Relaxed structures: SrSe

In SrSe, one Se atom in 16 was replaced by S, Cl or As. All runs used one cell of 32 atoms, in which the atoms and the lattice relaxed.

S substituting for Se in SrSe (Fm-3m), 1 in 16, relaxed in r2SCAN (VASP):
{"group": "Im-3m", "cell": {"a": 12.525}, "sites": [["S", "2a", 0, 0, 0], ["Se", "6b", 0, 0, 0.5], ["Se", "24h", 0, 0.2496, 0.2496], ["Sr", "8c", 0.25, 0.25, 0.25], ["Sr", "12d", 0, 0.25, 0.5], ["Sr", "12e", 0, 0, 0.2463]]}

S substituting for Se in SrSe (Fm-3m), 1 in 16, relaxed in LDA (Quantum ESPRESSO):
{"group": "Im-3m", "cell": {"a": 12.216}, "sites": [["S", "2a", 0, 0, 0], ["Se", "6b", 0, 0, 0.5], ["Se", "24h", 0, 0.2496, 0.2496], ["Sr", "8c", 0.25, 0.25, 0.25], ["Sr", "12d", 0, 0.25, 0.5], ["Sr", "12e", 0, 0, 0.2462]]}

Cl substituting for Se in SrSe (Fm-3m), 1 in 16, relaxed in r2SCAN (VASP):
{"group": "Im-3m", "cell": {"a": 12.517}, "sites": [["Cl", "2a", 0, 0, 0], ["Se", "6b", 0, 0, 0.5], ["Se", "24h", 0, 0.2482, 0.2482], ["Sr", "8c", 0.25, 0.25, 0.25], ["Sr", "12d", 0, 0.25, 0.5], ["Sr", "12e", 0, 0, 0.2556]]}

Cl substituting for Se in SrSe (Fm-3m), 1 in 16, relaxed in LDA (Quantum ESPRESSO):
{"group": "Im-3m", "cell": {"a": 12.203}, "sites": [["Cl", "2a", 0, 0, 0], ["Se", "6b", 0, 0, 0.5], ["Se", "24h", 0, 0.2485, 0.2485], ["Sr", "8c", 0.25, 0.25, 0.25], ["Sr", "12d", 0, 0.25, 0.5], ["Sr", "12e", 0, 0, 0.2545]]}

As substituting for Se in SrSe (Fm-3m), 1 in 16, spin-polarized, relaxed in r2SCAN (VASP):
{"group": "Im-3m", "cell": {"a": 12.568}, "sites": [["As", "2a", 0, 0, 0], ["Se", "6b", 0, 0, 0.5], ["Se", "24h", 0, 0.2504, 0.2504], ["Sr", "8c", 0.25, 0.25, 0.25], ["Sr", "12d", 0, 0.25, 0.5], ["Sr", "12e", 0, 0, 0.2514]]}

As substituting for Se in SrSe (Fm-3m), 1 in 16, spin-polarized, relaxed in LDA (Quantum ESPRESSO):
{"group": "Im-3m", "cell": {"a": 12.253}, "sites": [["As", "2a", 0, 0, 0], ["Se", "6b", 0, 0, 0.5], ["Se", "24h", 0, 0.2503, 0.2503], ["Sr", "8c", 0.25, 0.25, 0.25], ["Sr", "12d", 0, 0.25, 0.5], ["Sr", "12e", 0, 0, 0.251]]}
